Relaxed structures: Mg4Cu4As3P

In Mg4Cu4As3P, every Mg atom was replaced by Zn, Cd or Hg. Each began in the structure of Mg4Cu4As3P, and the atoms and the lattice relaxed within its symmetry.

Mg4Cu4As3P (I4mm), relaxed in PBEsol (our DFT code):
{"group": "I4mm", "cell": {"a": 5.542, "c": 12.412}, "sites": [["As", "2a", 0, 0, 0.6253], ["As", "4b", 0, 0.5, 0.3762], ["Cu", "8c", 0.2432, 0.2432, 0.2471], ["Mg", "2a", 0, 0, 0.4119], ["Mg", "2a", 0, 0, 0.9156], ["Mg", "4b", 0, 0.5, 0.0892], ["P", "2a", 0, 0, 0.128]]}

Mg4Cu4As3P (I4mm), relaxed in vdW-DF3-opt2 (Quantum ESPRESSO):
{"group": "I4mm", "cell": {"a": 5.578, "c": 12.46}, "sites": [["As", "2a", 0, 0, 0.6233], ["As", "4b", 0, 0.5, 0.3784], ["Cu", "8c", 0.2427, 0.2427, 0.2469], ["Mg", "2a", 0, 0, 0.4106], ["Mg", "2a", 0, 0, 0.9145], ["Mg", "4b", 0, 0.5, 0.0905], ["P", "2a", 0, 0, 0.126]]}

Mg4Cu4As3P (I4mm), relaxed in HISS (our DFT code):
{"group": "I4mm", "cell": {"a": 5.557, "c": 12.533}, "sites": [["As", "2a", 0, 0, 0.6237], ["As", "4b", 0, 0.5, 0.3771], ["Cu", "8c", 0.2445, 0.2445, 0.2475], ["Mg", "2a", 0, 0, 0.413], ["Mg", "2a", 0, 0, 0.9175], ["Mg", "4b", 0, 0.5, 0.0877], ["P", "2a", 0, 0, 0.1263]]}

Zn4Cu4As3P (I4mm), unstable to distortion according to a learned potential, relaxed in vdW-DF3-opt2 (Quantum ESPRESSO):
{"group": "I4mm", "cell": {"a": 5.643, "c": 11.487}, "sites": [["As", "2a", 0, 0, 0.6133], ["As", "4b", 0, 0.5, 0.3875], ["Cu", "8c", 0.2433, 0.2433, 0.2466], ["P", "2a", 0, 0, 0.1173], ["Zn", "2a", 0, 0, 0.3989], ["Zn", "2a", 0, 0, 0.906], ["Zn", "4b", 0, 0.5, 0.1017]]}

Zn4Cu4As3P (I4mm), unstable to distortion according to a learned potential, relaxed in r2SCAN (our DFT code):
{"group": "I4mm", "cell": {"a": 5.625, "c": 11.469}, "sites": [["As", "2a", 0, 0, 0.6151], ["As", "4b", 0, 0.5, 0.3857], ["Cu", "8c", 0.2435, 0.2435, 0.2466], ["P", "2a", 0, 0, 0.1188], ["Zn", "2a", 0, 0, 0.4012], ["Zn", "2a", 0, 0, 0.9086], ["Zn", "4b", 0, 0.5, 0.0993]]}

Zn4Cu4As3P (I4mm), unstable to distortion according to a learned potential, relaxed in HSE06 (our DFT code):
{"group": "I4mm", "cell": {"a": 5.627, "c": 11.683}, "sites": [["As", "2a", 0, 0, 0.6155], ["As", "4b", 0, 0.5, 0.3844], ["Cu", "8c", 0.2451, 0.2451, 0.2467], ["P", "2a", 0, 0, 0.1203], ["Zn", "2a", 0, 0, 0.4046], ["Zn", "2a", 0, 0, 0.914], ["Zn", "4b", 0, 0.5, 0.095]]}

Zn4Cu4As3P (I4mm), unstable to distortion according to a learned potential, relaxed in HISS (our DFT code):
{"group": "I4mm", "cell": {"a": 5.599, "c": 11.637}, "sites": [["As", "2a", 0, 0, 0.6153], ["As", "4b", 0, 0.5, 0.3845], ["Cu", "8c", 0.2453, 0.2453, 0.2467], ["P", "2a", 0, 0, 0.1202], ["Zn", "2a", 0, 0, 0.4053], ["Zn", "2a", 0, 0, 0.9149], ["Zn", "4b", 0, 0.5, 0.0942]]}

Cd4Cu4As3P (I4mm), unstable to distortion according to a learned potential, relaxed in vdW-DF3-opt2 (Quantum ESPRESSO):
{"group": "I4mm", "cell": {"a": 5.88, "c": 12.279}, "sites": [["As", "2a", 0, 0, 0.6362], ["As", "4b", 0, 0.5, 0.3724], ["Cd", "2a", 0, 0, 0.4185], ["Cd", "2a", 0, 0, 0.9072], ["Cd", "4b", 0, 0.5, 0.0911], ["Cu", "8c", 0.2293, 0.2293, 0.2464], ["P", "2a", 0, 0, 0.1257]]}

Cd4Cu4As3P (I4mm), unstable to distortion according to a learned potential, relaxed in r2SCAN (our DFT code):
{"group": "I4mm", "cell": {"a": 5.85, "c": 12.284}, "sites": [["As", "2a", 0, 0, 0.6346], ["As", "4b", 0, 0.5, 0.3721], ["Cd", "2a", 0, 0, 0.4173], ["Cd", "2a", 0, 0, 0.9105], ["Cd", "4b", 0, 0.5, 0.09], ["Cu", "8c", 0.2323, 0.2323, 0.2464], ["P", "2a", 0, 0, 0.1279]]}

Cd4Cu4As3P (I4mm), unstable to distortion according to a learned potential, relaxed in HSE06 (our DFT code):
{"group": "I4mm", "cell": {"a": 5.831, "c": 12.46}, "sites": [["As", "2a", 0, 0, 0.6303], ["As", "4b", 0, 0.5, 0.3733], ["Cd", "2a", 0, 0, 0.4156], ["Cd", "2a", 0, 0, 0.9157], ["Cd", "4b", 0, 0.5, 0.0881], ["Cu", "8c", 0.2387, 0.2387, 0.2466], ["P", "2a", 0, 0, 0.129]]}

Cd4Cu4As3P (I4mm), unstable to distortion according to a learned potential, relaxed in HISS (our DFT code):
{"group": "I4mm", "cell": {"a": 5.807, "c": 12.414}, "sites": [["As", "2a", 0, 0, 0.6292], ["As", "4b", 0, 0.5, 0.3738], ["Cd", "2a", 0, 0, 0.4148], ["Cd", "2a", 0, 0, 0.916], ["Cd", "4b", 0, 0.5, 0.0883], ["Cu", "8c", 0.2399, 0.2399, 0.2467], ["P", "2a", 0, 0, 0.1288]]}

Hg4Cu4As3P (I4mm), unstable to distortion according to a learned potential, relaxed in vdW-DF3-opt2 (Quantum ESPRESSO):
{"group": "I4mm", "cell": {"a": 6.035, "c": 12.11}, "sites": [["As", "2a", 0, 0, 0.6513], ["As", "4b", 0, 0.5, 0.3632], ["Cu", "8c", 0.2231, 0.2231, 0.2457], ["Hg", "2a", 0, 0, 0.4307], ["Hg", "2a", 0, 0, 0.9113], ["Hg", "4b", 0, 0.5, 0.0841], ["P", "2a", 0, 0, 0.1292]]}

Hg4Cu4As3P (I4mm), unstable to distortion according to a learned potential, relaxed in r2SCAN (our DFT code):
{"group": "I4mm", "cell": {"a": 6.036, "c": 12.049}, "sites": [["As", "2a", 0, 0, 0.6487], ["As", "4b", 0, 0.5, 0.3629], ["Cu", "8c", 0.2251, 0.2251, 0.2459], ["Hg", "2a", 0, 0, 0.4295], ["Hg", "2a", 0, 0, 0.9147], ["Hg", "4b", 0, 0.5, 0.0829], ["P", "2a", 0, 0, 0.1317]]}

Hg4Cu4As3P (I4mm), unstable to distortion according to a learned potential, relaxed in HSE06 (our DFT code):
{"group": "I4mm", "cell": {"a": 6.008, "c": 12.118}, "sites": [["As", "2a", 0, 0, 0.6393], ["As", "4b", 0, 0.5, 0.3695], ["Cu", "8c", 0.2301, 0.2301, 0.2461], ["Hg", "2a", 0, 0, 0.4226], ["Hg", "2a", 0, 0, 0.9124], ["Hg", "4b", 0, 0.5, 0.0869], ["P", "2a", 0, 0, 0.1285]]}

Hg4Cu4As3P (I4mm), unstable to distortion according to a learned potential, relaxed in HISS (our DFT code):
{"group": "I4mm", "cell": {"a": 5.978, "c": 12.084}, "sites": [["As", "2a", 0, 0, 0.6362], ["As", "4b", 0, 0.5, 0.3714], ["Cu", "8c", 0.2317, 0.2317, 0.2462], ["Hg", "2a", 0, 0, 0.4203], ["Hg", "2a", 0, 0, 0.9123], ["Hg", "4b", 0, 0.5, 0.088], ["P", "2a", 0, 0, 0.1277]]}

Cd4Cu4As3P (I4mm), held on the lattice of Mg4Cu4As3P, relaxed in PBEsol (our DFT code):
{"group": "I4mm", "cell": {"a": 5.542, "c": 12.412}, "sites": [["As", "2a", 0, 0, 0.6284], ["As", "4b", 0, 0.5, 0.3743], ["Cd", "2a", 0, 0, 0.4151], ["Cd", "2a", 0, 0, 0.9172], ["Cd", "4b", 0, 0.5, 0.0874], ["Cu", "8c", 0.2411, 0.2411, 0.2467], ["P", "2a", 0, 0, 0.1291]]}

Cd4Cu4As3P (I4mm), held on the lattice of Mg4Cu4As3P, relaxed in vdW-DF3-opt2 (Quantum ESPRESSO):
{"group": "I4mm", "cell": {"a": 5.578, "c": 12.46}, "sites": [["As", "2a", 0, 0, 0.6288], ["As", "4b", 0, 0.5, 0.3749], ["Cd", "2a", 0, 0, 0.4156], ["Cd", "2a", 0, 0, 0.9159], ["Cd", "4b", 0, 0.5, 0.0877], ["Cu", "8c", 0.2397, 0.2397, 0.2466], ["P", "2a", 0, 0, 0.1281]]}

Cd4Cu4As3P (I4mm), held on the lattice of Mg4Cu4As3P, relaxed in r2SCAN (our DFT code):
{"group": "I4mm", "cell": {"a": 5.556, "c": 12.478}, "sites": [["As", "2a", 0, 0, 0.629], ["As", "4b", 0, 0.5, 0.374], ["Cd", "2a", 0, 0, 0.416], ["Cd", "2a", 0, 0, 0.9177], ["Cd", "4b", 0, 0.5, 0.0868], ["Cu", "8c", 0.2406, 0.2406, 0.2466], ["P", "2a", 0, 0, 0.1293]]}

Cd4Cu4As3P (I4mm), held on the lattice of Mg4Cu4As3P, relaxed in HSE06 (our DFT code):
{"group": "I4mm", "cell": {"a": 5.568, "c": 12.57}, "sites": [["As", "2a", 0, 0, 0.6267], ["As", "4b", 0, 0.5, 0.3747], ["Cd", "2a", 0, 0, 0.4155], ["Cd", "2a", 0, 0, 0.9198], ["Cd", "4b", 0, 0.5, 0.0858], ["Cu", "8c", 0.2435, 0.2435, 0.247], ["P", "2a", 0, 0, 0.1289]]}

Cd4Cu4As3P (I4mm), held on the lattice of Mg4Cu4As3P, relaxed in HISS (our DFT code):
{"group": "I4mm", "cell": {"a": 5.557, "c": 12.534}, "sites": [["As", "2a", 0, 0, 0.6261], ["As", "4b", 0, 0.5, 0.375], ["Cd", "2a", 0, 0, 0.415], ["Cd", "2a", 0, 0, 0.9196], ["Cd", "4b", 0, 0.5, 0.086], ["Cu", "8c", 0.2439, 0.2439, 0.2471], ["P", "2a", 0, 0, 0.1286]]}
